Relaxed structures: PtPdGeSi

Biaxial strain was applied to PtPdGeSi in the (001) plane. Positive strain is tensile. Indices refer to the conventional cell of the ordered crystal (P21/m). The atoms and the rest of the lattice relaxed, so that the only stress is the imposed one.

PtPdGeSi (P21/m), -1% biaxial strain in the (001) plane, relaxed in PBE (VASP):
{"group": "P2_1/m", "cell": {"a": 5.686, "b": 3.577, "c": 6.246, "beta": 90.16}, "sites": [["Ge", "2e", 0.1842, 0.75, 0.5799], ["Pd", "2e", 0.0051, 0.75, 0.179], ["Pt", "2e", 0.4974, 0.75, 0.2894], ["Si", "2e", 0.3175, 0.25, 0.0768]]}

PtPdGeSi (P21/m), -0.5% biaxial strain in the (001) plane, relaxed in PBE (VASP):
{"group": "P2_1/m", "cell": {"a": 5.714, "b": 3.595, "c": 6.209, "beta": 90.25}, "sites": [["Ge", "2e", 0.1846, 0.75, 0.5812], ["Pd", "2e", 0.0049, 0.75, 0.1792], ["Pt", "2e", 0.497, 0.75, 0.2899], ["Si", "2e", 0.3177, 0.25, 0.0775]]}

PtPdGeSi (P21/m), +0.5% biaxial strain in the (001) plane, relaxed in PBE (VASP):
{"group": "P2_1/m", "cell": {"a": 5.772, "b": 3.631, "c": 6.138, "beta": 90.44}, "sites": [["Ge", "2e", 0.1856, 0.75, 0.5839], ["Pd", "2e", 0.0045, 0.75, 0.1796], ["Pt", "2e", 0.4963, 0.75, 0.2907], ["Si", "2e", 0.3182, 0.25, 0.079]]}

PtPdGeSi (P21/m), +1% biaxial strain in the (001) plane, relaxed in PBE (VASP):
{"group": "P2_1/m", "cell": {"a": 5.801, "b": 3.649, "c": 6.104, "beta": 90.54}, "sites": [["Ge", "2e", 0.1861, 0.75, 0.5853], ["Pd", "2e", 0.0042, 0.75, 0.1799], ["Pt", "2e", 0.4958, 0.75, 0.291], ["Si", "2e", 0.3184, 0.25, 0.0797]]}

PtPdGeSi (P21/m), +1% biaxial strain in the (001) plane, other dimensions held, relaxed in PBE (VASP):
{"group": "P2_1/m", "cell": {"a": 5.801, "b": 3.649, "c": 6.173, "beta": 90.35}, "sites": [["Ge", "2e", 0.187, 0.75, 0.5839], ["Pd", "2e", 0.0031, 0.75, 0.1799], ["Pt", "2e", 0.4949, 0.75, 0.289], ["Si", "2e", 0.3174, 0.25, 0.079]]}
